Relaxed structures: Zn4S2SeTe

The amount of Al in strained Zn4S2SeTe was varied, by putting it in place of one Zn atom (next to 3 S and 1 Se) in cells of 32, 16 and 8 atoms. In each cell the atoms and the lattice normal to the strained plane relaxed.

Al substituting for Zn (next to 3 S and 1 Se) in Zn4S2SeTe (Pm), under -2.4% of biaxial strain in the (001) plane ({10-10} on the underlying hexagonal axes), 6.25% Al, relaxed in PBEsol:
32
Lattice="-6.3434 0 -7.0903 6.3555 0 -7.0969 6.3495 -7.7318 -0.0033" pbc="T T T"
S 3.923 -5.799 -13.126
Te 7.171 -7.725 -11.755
Zn 3.407 -3.831 -11.815
S 10.255 -7.692 -9.457
S 3.947 -3.855 -9.472
S -2.402 -0.011 -9.469
Zn 6.244 -3.839 -9.366
Zn -0.106 -0.027 -9.362
Zn -0.118 -3.881 -9.333
Zn 3.272 -5.799 -8.316
Al 9.621 -5.799 -8.279
Zn 3.244 -1.953 -8.261
Zn -3.106 -1.913 -8.258
Se 0.81 -5.799 -8.227
Se 7.18 -5.799 -8.24
Se 0.79 -1.942 -8.227
Zn -0.121 -5.799 -6.025
S 3.974 -5.799 -6.048
Zn 6.26 -5.799 -5.996
S -2.408 -1.933 -5.996
Zn -0.121 -1.933 -6.013
S 3.941 -1.933 -5.999
Zn 6.228 -1.933 -6.016
Zn 3.406 -7.708 -4.803
Zn 3.406 -3.89 -4.803
Te 0.815 -3.873 -4.658
Zn 3.401 -0.035 -4.722
Te 7.157 -3.856 -4.637
Te 0.807 -0.01 -4.633
S 3.9 -3.906 -2.36
Zn 6.225 -7.716 -2.243
Se 0.784 -1.923 -1.134

Al substituting for Zn (next to 3 S and 1 Se) in Zn4S2SeTe (Pm), under -2.4% of biaxial strain in the (001) plane ({10-10} on the underlying hexagonal axes), 12.5% Al, relaxed in PBEsol:
16
Lattice="-6.3495 3.8659 -0.0056 6.3495 3.8659 0.0056 -0.0045 -3.8659 -7.1721" pbc="T T T"
Zn -0.156 -1.933 -6.091
S -2.383 1.933 -6.095
Zn -0.088 1.933 -6.075
S 3.887 1.933 -6.121
Zn -2.938 0.021 -4.817
Zn 3.411 -0.021 -4.811
Te 0.793 -0.018 -4.7
Te 0.793 3.884 -4.7
S -2.445 3.839 -2.376
S 3.905 3.893 -2.371
Zn -0.114 0.03 -2.295
Zn -0.114 3.836 -2.295
Al -3.071 1.933 -1.187
Se 0.814 5.799 -1.164
Se 0.784 1.933 -1.131
Zn 3.235 1.933 -1.143

Al substituting for Zn (next to 3 S and 1 Se) in Zn4S2SeTe (Pm), under -2.4% of biaxial strain in the (001) plane ({10-10} on the underlying hexagonal axes), 25% Al, relaxed in PBEsol:
8
Lattice="0 -3.8659 0 -6.3495 0 -0.0148 -0.0155 0 -7.3677" pbc="T T T"
S -2.456 -1.933 -6.37
Zn -0.144 -1.933 -6.24
Zn -2.894 0 -4.975
Te -5.584 0 -4.837
S -2.463 0 -2.371
Zn -0.095 0 -2.384
Se -5.555 -1.933 -1.172
Al -3.094 -1.933 -1.174
